Trigonal La2Pd3 from first principles

This crystal was derived from La2Au3 (R-3m) by replacing Au by Pd.

How was it computed?
We optimised the atoms and lattice with plane-wave PBEsol in our DFT code, keeping the symmetry. For comparison we relaxed it with the hybrid HSE06 (our DFT code).

Computing times, on virtual CPUs of a shared AMD EPYC server
Method | k-points | One run
PBEsol (our DFT code) | 9×9×9 | 30 s on 1 CPU
r2SCAN+SOC (our DFT code) | 9×9×9 | 70 s on 2 CPUs
HSE12s (our DFT code) | 7×7×7 | 46 s on 6 CPUs
HSE06 (our DFT code) | 7×7×7 | 42 s on 6 CPUs
One run is the wall time to compute the 5-atom cell from scratch, at fixed geometry with those k-points, plus any analysis of its bands, orbitals and charges, which differs between methods.

The plasma energy is the unscreened one, from the bands' slopes on the Fermi surface, which was sampled on a fine grid of its own, and not on the k-mesh. It is not the plasmon's energy, which is shifted by transitions between bands. Among metals that have been measured, Drude fits to optical data mostly come within 10% of such values for simple and noble metals. They are up to about 40% lower for transition metals and their compounds, and lower still for strongly correlated ones. The mean over directions is a root mean square. The product ρλ of resistivity and mean free path follows from the Fermi surface alone, which was sampled on a fine grid of its own, and not on the k-mesh. It assumes one mean free path λ for all electrons, and gives neither ρ nor λ by itself. The smaller it is, the less resistivity a thin film's or wire's surfaces add. As a guide to real films it is rough: among metals that have been measured, fits to resistivity against thickness match it for some, and are larger for most, at times tenfold. The mean over directions is a harmonic one. HSE06 tends to make a metal's bands too wide and its moments too large, so a GGA is often nearer to measurement.

Where are the atoms?
Trigonal, R-3m (No. 166, hexagonal axes), with a = 4.483 Å, c = 20.185 Å
La 6c (0, 0, 0.4106)
Pd 3a (0, 0, 0), 6c (0, 0, 0.1522)

What is known of its stability?
At 0 K, PBEsol finds an imaginary vibration in a supercell of 135 atoms, which may only come from too few k-points, though PBEsol in the program VASP finds no imaginary vibration at the zone centre.

What does the calculation predict?
Property | Method and value
Formation energy (eV/atom) | PBEsol gives −0.680, HSE06 gives −0.896
Volume per atom (Å³) | PBEsol gives 23.42, HSE06 gives 24.70
Drude plasma energy (mean over directions), in eV | PBEsol gives 3.78
Resistivity times mean free path, ρλ (mean over directions), in 10⁻¹⁶ Ω m² | PBEsol gives 16.7

It has no band gap in PBEsol. It has none in HSE12s or HSE06 either. The machine-learned potential PET-OMAD-S has no result, as it relaxes the crystal to another structure.